Relaxed structures: Ba2Mg4Au2ZnCd

In Ba2Mg4Au2ZnCd, every Au atom was replaced by Ni or Cu. Each began in the structure of Ba2Mg4Au2ZnCd, and the atoms and the lattice relaxed within its symmetry.

Ba2Mg4Au2ZnCd (P4mm), relaxed in r2SCAN:
{"group": "P4mm", "cell": {"a": 4.556, "c": 25.416}, "sites": [["Au", "1a", 0, 0, 0.1913], ["Au", "1a", 0, 0, 0.6923], ["Au", "1b", 0.5, 0.5, 0.449], ["Au", "1b", 0.5, 0.5, 0.9347], ["Ba", "1a", 0, 0, 0.5043], ["Ba", "1a", 0, 0, 0.992], ["Ba", "1b", 0.5, 0.5, 0.2488], ["Ba", "1b", 0.5, 0.5, 0.7474], ["Cd", "1a", 0, 0, 0.3087], ["Cd", "1b", 0.5, 0.5, 0.0519], ["Mg", "2c", 0, 0.5, 0.1274], ["Mg", "2c", 0, 0.5, 0.384], ["Mg", "2c", 0, 0.5, 0.6271], ["Mg", "2c", 0, 0.5, 0.8705], ["Zn", "1a", 0, 0, 0.8013], ["Zn", "1b", 0.5, 0.5, 0.5581]]}

Ba2Mg4Au2ZnCd (P4mm), relaxed in PBEsol:
{"group": "P4mm", "cell": {"a": 4.516, "c": 25.064}, "sites": [["Au", "1a", 0, 0, 0.1925], ["Au", "1a", 0, 0, 0.6932], ["Au", "1b", 0.5, 0.5, 0.4497], ["Au", "1b", 0.5, 0.5, 0.9359], ["Ba", "1a", 0, 0, 0.5042], ["Ba", "1a", 0, 0, 0.992], ["Ba", "1b", 0.5, 0.5, 0.2487], ["Ba", "1b", 0.5, 0.5, 0.7475], ["Cd", "1a", 0, 0, 0.3078], ["Cd", "1b", 0.5, 0.5, 0.0511], ["Mg", "2c", 0, 0.5, 0.1274], ["Mg", "2c", 0, 0.5, 0.3838], ["Mg", "2c", 0, 0.5, 0.6272], ["Mg", "2c", 0, 0.5, 0.8706], ["Zn", "1a", 0, 0, 0.8004], ["Zn", "1b", 0.5, 0.5, 0.557]]}

Ba2Mg4Au2ZnCd (P4mm), relaxed in r2SCAN+rVV10:
{"group": "P4mm", "cell": {"a": 4.529, "c": 25.295}, "sites": [["Au", "1a", 0, 0, 0.1917], ["Au", "1a", 0, 0, 0.6927], ["Au", "1b", 0.5, 0.5, 0.4493], ["Au", "1b", 0.5, 0.5, 0.9352], ["Ba", "1a", 0, 0, 0.5042], ["Ba", "1a", 0, 0, 0.9921], ["Ba", "1b", 0.5, 0.5, 0.2488], ["Ba", "1b", 0.5, 0.5, 0.7475], ["Cd", "1a", 0, 0, 0.3084], ["Cd", "1b", 0.5, 0.5, 0.0517], ["Mg", "2c", 0, 0.5, 0.1273], ["Mg", "2c", 0, 0.5, 0.3838], ["Mg", "2c", 0, 0.5, 0.6271], ["Mg", "2c", 0, 0.5, 0.8705], ["Zn", "1a", 0, 0, 0.8012], ["Zn", "1b", 0.5, 0.5, 0.5579]]}

Ba2Mg4Au2ZnCd (P4mm), relaxed in HSE06:
{"group": "P4mm", "cell": {"a": 4.585, "c": 25.64}, "sites": [["Au", "1a", 0, 0, 0.1916], ["Au", "1a", 0, 0, 0.6923], ["Au", "1b", 0.5, 0.5, 0.4486], ["Au", "1b", 0.5, 0.5, 0.9354], ["Ba", "1a", 0, 0, 0.5038], ["Ba", "1a", 0, 0, 0.9921], ["Ba", "1b", 0.5, 0.5, 0.2485], ["Ba", "1b", 0.5, 0.5, 0.7474], ["Cd", "1a", 0, 0, 0.308], ["Cd", "1b", 0.5, 0.5, 0.0517], ["Mg", "2c", 0, 0.5, 0.1277], ["Mg", "2c", 0, 0.5, 0.3839], ["Mg", "2c", 0, 0.5, 0.6275], ["Mg", "2c", 0, 0.5, 0.8712], ["Zn", "1a", 0, 0, 0.8007], ["Zn", "1b", 0.5, 0.5, 0.5571]]}

Ba2Mg4Au2ZnCd (P4mm), relaxed in HSEsol:
{"group": "P4mm", "cell": {"a": 4.532, "c": 25.305}, "sites": [["Au", "1a", 0, 0, 0.1923], ["Au", "1a", 0, 0, 0.6929], ["Au", "1b", 0.5, 0.5, 0.4491], ["Au", "1b", 0.5, 0.5, 0.9361], ["Ba", "1a", 0, 0, 0.5038], ["Ba", "1a", 0, 0, 0.9922], ["Ba", "1b", 0.5, 0.5, 0.2486], ["Ba", "1b", 0.5, 0.5, 0.7475], ["Cd", "1a", 0, 0, 0.3075], ["Cd", "1b", 0.5, 0.5, 0.0512], ["Mg", "2c", 0, 0.5, 0.1276], ["Mg", "2c", 0, 0.5, 0.3837], ["Mg", "2c", 0, 0.5, 0.6274], ["Mg", "2c", 0, 0.5, 0.8713], ["Zn", "1a", 0, 0, 0.8002], ["Zn", "1b", 0.5, 0.5, 0.5565]]}

Ba2Mg4Ni2ZnCd (P4mm), relaxed in PBEsol:
{"group": "P4mm", "cell": {"a": 4.375, "c": 24.691}, "sites": [["Ba", "1a", 0, 0, 0.5025], ["Ba", "1a", 0, 0, 0.9875], ["Ba", "1b", 0.5, 0.5, 0.2452], ["Ba", "1b", 0.5, 0.5, 0.7446], ["Cd", "1a", 0, 0, 0.3041], ["Cd", "1b", 0.5, 0.5, 0.0463], ["Mg", "2c", 0, 0.5, 0.1301], ["Mg", "2c", 0, 0.5, 0.3876], ["Mg", "2c", 0, 0.5, 0.6302], ["Mg", "2c", 0, 0.5, 0.8728], ["Ni", "1a", 0, 0, 0.1942], ["Ni", "1a", 0, 0, 0.6952], ["Ni", "1b", 0.5, 0.5, 0.4525], ["Ni", "1b", 0.5, 0.5, 0.937], ["Zn", "1a", 0, 0, 0.7949], ["Zn", "1b", 0.5, 0.5, 0.5527]]}

Ba2Mg4Ni2ZnCd (P4mm), relaxed in r2SCAN+rVV10:
{"group": "P4mm", "cell": {"a": 4.403, "c": 24.903}, "sites": [["Ba", "1a", 0, 0, 0.5024], ["Ba", "1a", 0, 0, 0.988], ["Ba", "1b", 0.5, 0.5, 0.2456], ["Ba", "1b", 0.5, 0.5, 0.7447], ["Cd", "1a", 0, 0, 0.3044], ["Cd", "1b", 0.5, 0.5, 0.0467], ["Mg", "2c", 0, 0.5, 0.13], ["Mg", "2c", 0, 0.5, 0.3874], ["Mg", "2c", 0, 0.5, 0.6301], ["Mg", "2c", 0, 0.5, 0.8728], ["Ni", "1a", 0, 0, 0.1935], ["Ni", "1a", 0, 0, 0.6951], ["Ni", "1b", 0.5, 0.5, 0.4524], ["Ni", "1b", 0.5, 0.5, 0.9362], ["Zn", "1a", 0, 0, 0.7953], ["Zn", "1b", 0.5, 0.5, 0.5532]]}

Ba2Mg4Ni2ZnCd (P4mm), relaxed in HSE06:
{"group": "P4mm", "cell": {"a": 4.419, "c": 25.535}, "sites": [["Ba", "1a", 0, 0, 0.5017], ["Ba", "1a", 0, 0, 0.9873], ["Ba", "1b", 0.5, 0.5, 0.2447], ["Ba", "1b", 0.5, 0.5, 0.7441], ["Cd", "1a", 0, 0, 0.3046], ["Cd", "1b", 0.5, 0.5, 0.0468], ["Mg", "2c", 0, 0.5, 0.1309], ["Mg", "2c", 0, 0.5, 0.3882], ["Mg", "2c", 0, 0.5, 0.6308], ["Mg", "2c", 0, 0.5, 0.8737], ["Ni", "1a", 0, 0, 0.1932], ["Ni", "1a", 0, 0, 0.6943], ["Ni", "1b", 0.5, 0.5, 0.4517], ["Ni", "1b", 0.5, 0.5, 0.9359], ["Zn", "1a", 0, 0, 0.7942], ["Zn", "1b", 0.5, 0.5, 0.5522]]}

Ba2Mg4Ni2ZnCd (P4mm), relaxed in HSEsol:
{"group": "P4mm", "cell": {"a": 4.359, "c": 25.23}, "sites": [["Ba", "1a", 0, 0, 0.5012], ["Ba", "1a", 0, 0, 0.9875], ["Ba", "1b", 0.5, 0.5, 0.2445], ["Ba", "1b", 0.5, 0.5, 0.7441], ["Cd", "1a", 0, 0, 0.3041], ["Cd", "1b", 0.5, 0.5, 0.0467], ["Mg", "2c", 0, 0.5, 0.1306], ["Mg", "2c", 0, 0.5, 0.3875], ["Mg", "2c", 0, 0.5, 0.6306], ["Mg", "2c", 0, 0.5, 0.8738], ["Ni", "1a", 0, 0, 0.1941], ["Ni", "1a", 0, 0, 0.6951], ["Ni", "1b", 0.5, 0.5, 0.4522], ["Ni", "1b", 0.5, 0.5, 0.9371], ["Zn", "1a", 0, 0, 0.7944], ["Zn", "1b", 0.5, 0.5, 0.5519]]}

Ba2Mg4Cu2ZnCd (P4mm), relaxed in PBEsol:
{"group": "P4mm", "cell": {"a": 4.473, "c": 24.756}, "sites": [["Ba", "1a", 0, 0, 0.5036], ["Ba", "1a", 0, 0, 0.991], ["Ba", "1b", 0.5, 0.5, 0.2477], ["Ba", "1b", 0.5, 0.5, 0.7469], ["Cd", "1a", 0, 0, 0.3056], ["Cd", "1b", 0.5, 0.5, 0.0488], ["Cu", "1a", 0, 0, 0.1937], ["Cu", "1a", 0, 0, 0.6945], ["Cu", "1b", 0.5, 0.5, 0.4513], ["Cu", "1b", 0.5, 0.5, 0.9371], ["Mg", "2c", 0, 0.5, 0.1281], ["Mg", "2c", 0, 0.5, 0.3847], ["Mg", "2c", 0, 0.5, 0.628], ["Mg", "2c", 0, 0.5, 0.8714], ["Zn", "1a", 0, 0, 0.7983], ["Zn", "1b", 0.5, 0.5, 0.5551]]}

Ba2Mg4Cu2ZnCd (P4mm), relaxed in r2SCAN+rVV10:
{"group": "P4mm", "cell": {"a": 4.492, "c": 25.076}, "sites": [["Ba", "1a", 0, 0, 0.5036], ["Ba", "1a", 0, 0, 0.9911], ["Ba", "1b", 0.5, 0.5, 0.2478], ["Ba", "1b", 0.5, 0.5, 0.7468], ["Cd", "1a", 0, 0, 0.3063], ["Cd", "1b", 0.5, 0.5, 0.0494], ["Cu", "1a", 0, 0, 0.193], ["Cu", "1a", 0, 0, 0.6943], ["Cu", "1b", 0.5, 0.5, 0.4511], ["Cu", "1b", 0.5, 0.5, 0.9364], ["Mg", "2c", 0, 0.5, 0.1279], ["Mg", "2c", 0, 0.5, 0.3845], ["Mg", "2c", 0, 0.5, 0.6278], ["Mg", "2c", 0, 0.5, 0.8712], ["Zn", "1a", 0, 0, 0.7992], ["Zn", "1b", 0.5, 0.5, 0.5561]]}

Ba2Mg4Cu2ZnCd (P4mm), relaxed in HSE06:
{"group": "P4mm", "cell": {"a": 4.549, "c": 25.595}, "sites": [["Ba", "1a", 0, 0, 0.5033], ["Ba", "1a", 0, 0, 0.9914], ["Ba", "1b", 0.5, 0.5, 0.2476], ["Ba", "1b", 0.5, 0.5, 0.747], ["Cd", "1a", 0, 0, 0.3067], ["Cd", "1b", 0.5, 0.5, 0.0504], ["Cu", "1a", 0, 0, 0.193], ["Cu", "1a", 0, 0, 0.6938], ["Cu", "1b", 0.5, 0.5, 0.4501], ["Cu", "1b", 0.5, 0.5, 0.9367], ["Mg", "2c", 0, 0.5, 0.1278], ["Mg", "2c", 0, 0.5, 0.384], ["Mg", "2c", 0, 0.5, 0.6276], ["Mg", "2c", 0, 0.5, 0.8714], ["Zn", "1a", 0, 0, 0.8], ["Zn", "1b", 0.5, 0.5, 0.5564]]}

Ba2Mg4Cu2ZnCd (P4mm), relaxed in HSEsol:
{"group": "P4mm", "cell": {"a": 4.493, "c": 25.219}, "sites": [["Ba", "1a", 0, 0, 0.5032], ["Ba", "1a", 0, 0, 0.9915], ["Ba", "1b", 0.5, 0.5, 0.2477], ["Ba", "1b", 0.5, 0.5, 0.747], ["Cd", "1a", 0, 0, 0.3061], ["Cd", "1b", 0.5, 0.5, 0.0499], ["Cu", "1a", 0, 0, 0.1937], ["Cu", "1a", 0, 0, 0.6945], ["Cu", "1b", 0.5, 0.5, 0.4507], ["Cu", "1b", 0.5, 0.5, 0.9375], ["Mg", "2c", 0, 0.5, 0.1277], ["Mg", "2c", 0, 0.5, 0.3838], ["Mg", "2c", 0, 0.5, 0.6276], ["Mg", "2c", 0, 0.5, 0.8715], ["Zn", "1a", 0, 0, 0.7995], ["Zn", "1b", 0.5, 0.5, 0.5558]]}

Ba2Mg4Ni2ZnCd (P4mm), held on the lattice of Ba2Mg4Au2ZnCd, relaxed in r2SCAN:
{"group": "P4mm", "cell": {"a": 4.556, "c": 25.415}, "sites": [["Ba", "1a", 0, 0, 0.5032], ["Ba", "1a", 0, 0, 0.9879], ["Ba", "1b", 0.5, 0.5, 0.246], ["Ba", "1b", 0.5, 0.5, 0.7448], ["Cd", "1a", 0, 0, 0.3042], ["Cd", "1b", 0.5, 0.5, 0.0456], ["Mg", "2c", 0, 0.5, 0.131], ["Mg", "2c", 0, 0.5, 0.3889], ["Mg", "2c", 0, 0.5, 0.6309], ["Mg", "2c", 0, 0.5, 0.8733], ["Ni", "1a", 0, 0, 0.1922], ["Ni", "1a", 0, 0, 0.6941], ["Ni", "1b", 0.5, 0.5, 0.4521], ["Ni", "1b", 0.5, 0.5, 0.9343], ["Zn", "1a", 0, 0, 0.7931], ["Zn", "1b", 0.5, 0.5, 0.552]]}

Ba2Mg4Ni2ZnCd (P4mm), held on the lattice of Ba2Mg4Au2ZnCd, relaxed in PBEsol:
{"group": "P4mm", "cell": {"a": 4.515, "c": 25.069}, "sites": [["Ba", "1a", 0, 0, 0.503], ["Ba", "1a", 0, 0, 0.9876], ["Ba", "1b", 0.5, 0.5, 0.2457], ["Ba", "1b", 0.5, 0.5, 0.7449], ["Cd", "1a", 0, 0, 0.3032], ["Cd", "1b", 0.5, 0.5, 0.045], ["Mg", "2c", 0, 0.5, 0.131], ["Mg", "2c", 0, 0.5, 0.3887], ["Mg", "2c", 0, 0.5, 0.6311], ["Mg", "2c", 0, 0.5, 0.8736], ["Ni", "1a", 0, 0, 0.1934], ["Ni", "1a", 0, 0, 0.6943], ["Ni", "1b", 0.5, 0.5, 0.4519], ["Ni", "1b", 0.5, 0.5, 0.9358], ["Zn", "1a", 0, 0, 0.7931], ["Zn", "1b", 0.5, 0.5, 0.5514]]}

Ba2Mg4Ni2ZnCd (P4mm), held on the lattice of Ba2Mg4Au2ZnCd, relaxed in r2SCAN+rVV10:
{"group": "P4mm", "cell": {"a": 4.529, "c": 25.296}, "sites": [["Ba", "1a", 0, 0, 0.503], ["Ba", "1a", 0, 0, 0.9882], ["Ba", "1b", 0.5, 0.5, 0.246], ["Ba", "1b", 0.5, 0.5, 0.7449], ["Cd", "1a", 0, 0, 0.3039], ["Cd", "1b", 0.5, 0.5, 0.0457], ["Mg", "2c", 0, 0.5, 0.1308], ["Mg", "2c", 0, 0.5, 0.3884], ["Mg", "2c", 0, 0.5, 0.6307], ["Mg", "2c", 0, 0.5, 0.8734], ["Ni", "1a", 0, 0, 0.1927], ["Ni", "1a", 0, 0, 0.6944], ["Ni", "1b", 0.5, 0.5, 0.4522], ["Ni", "1b", 0.5, 0.5, 0.935], ["Zn", "1a", 0, 0, 0.7935], ["Zn", "1b", 0.5, 0.5, 0.552]]}

Ba2Mg4Ni2ZnCd (P4mm), held on the lattice of Ba2Mg4Au2ZnCd, relaxed in HSE06:
{"group": "P4mm", "cell": {"a": 4.584, "c": 25.645}, "sites": [["Ba", "1a", 0, 0, 0.5035], ["Ba", "1a", 0, 0, 0.9874], ["Ba", "1b", 0.5, 0.5, 0.2457], ["Ba", "1b", 0.5, 0.5, 0.7449], ["Cd", "1a", 0, 0, 0.3043], ["Cd", "1b", 0.5, 0.5, 0.0452], ["Mg", "2c", 0, 0.5, 0.1318], ["Mg", "2c", 0, 0.5, 0.3899], ["Mg", "2c", 0, 0.5, 0.6318], ["Mg", "2c", 0, 0.5, 0.874], ["Ni", "1a", 0, 0, 0.1918], ["Ni", "1a", 0, 0, 0.6927], ["Ni", "1b", 0.5, 0.5, 0.4512], ["Ni", "1b", 0.5, 0.5, 0.9335], ["Zn", "1a", 0, 0, 0.7918], ["Zn", "1b", 0.5, 0.5, 0.5511]]}

Ba2Mg4Ni2ZnCd (P4mm), held on the lattice of Ba2Mg4Au2ZnCd, relaxed in HSEsol:
{"group": "P4mm", "cell": {"a": 4.532, "c": 25.299}, "sites": [["Ba", "1a", 0, 0, 0.503], ["Ba", "1a", 0, 0, 0.988], ["Ba", "1b", 0.5, 0.5, 0.2457], ["Ba", "1b", 0.5, 0.5, 0.745], ["Cd", "1a", 0, 0, 0.3033], ["Cd", "1b", 0.5, 0.5, 0.045], ["Mg", "2c", 0, 0.5, 0.1315], ["Mg", "2c", 0, 0.5, 0.3891], ["Mg", "2c", 0, 0.5, 0.6316], ["Mg", "2c", 0, 0.5, 0.8743], ["Ni", "1a", 0, 0, 0.1928], ["Ni", "1a", 0, 0, 0.6934], ["Ni", "1b", 0.5, 0.5, 0.4513], ["Ni", "1b", 0.5, 0.5, 0.935], ["Zn", "1a", 0, 0, 0.792], ["Zn", "1b", 0.5, 0.5, 0.5506]]}
